Relaxed structures: WPb2

Films of WPb2 were cut with (0001) or (11-20) faces. Each has the bulk's composition, and bare surfaces. Indices refer to the conventional cell of the ordered crystal (P6222). On the hexagonal axes of the simpler crystal in which Pb and W aren't told apart, (0001) is of the type {0001} and (11-20) is of the type {10-10}. The in-plane lattice was held at the bulk's, and all atoms relaxed.

The (0001) surface of WPb2 (P6222), 10.1 Å film, relaxed in PBE (Quantum ESPRESSO):
12
Lattice="5.5771 0 0 -2.7885 4.8299 0 0 0 20.6095" pbc="T T F"
Pb 4.181 0.874 6.182
Pb -1.393 3.956 6.182
W 1.394 2.415 6.988
W -1.394 2.415 8.895
Pb 1.452 0.685 9.087
Pb 1.336 4.145 9.087
Pb -0.133 1.6 11.523
Pb 2.922 3.23 11.523
W 2.789 0 11.714
W 1.394 2.415 13.621
Pb 4.122 0.772 14.427
Pb -1.334 4.058 14.427

The (11-20) surface of WPb2 (P6222), 10.2 Å film, relaxed in PBE (Quantum ESPRESSO):
33
Lattice="7.621 0 0 0 9.6598 0 0 0 21.4224" pbc="T T F"
Pb 3.631 4.251 5.802
Pb 6.53 5.409 5.802
Pb 3.536 0.521 6.067
Pb 6.626 9.138 6.067
W 5.755 2.451 6.838
W 4.406 7.209 6.838
Pb 1.245 2.796 7.292
Pb 1.295 6.864 7.292
W 1.27 0 7.957
W 4.115 2.411 8.505
W 6.047 7.248 8.505
Pb 6.612 4.354 9.033
Pb 3.549 5.306 9.033
Pb 6.425 0.713 9.223
Pb 3.736 8.946 9.223
Pb 1.27 1.924 10.711
W 1.27 4.83 10.711
Pb 1.27 7.736 10.711
Pb 3.736 0.713 12.199
Pb 6.425 8.946 12.199
Pb 3.549 4.354 12.389
Pb 6.612 5.306 12.389
W 6.047 2.411 12.918
W 4.115 7.248 12.918
W 1.27 0 13.465
Pb 1.295 2.796 14.131
Pb 1.245 6.864 14.131
W 4.406 2.451 14.584
W 5.755 7.209 14.584
Pb 6.626 0.521 15.356
Pb 3.536 9.138 15.356
Pb 6.53 4.251 15.621
Pb 3.631 5.409 15.621
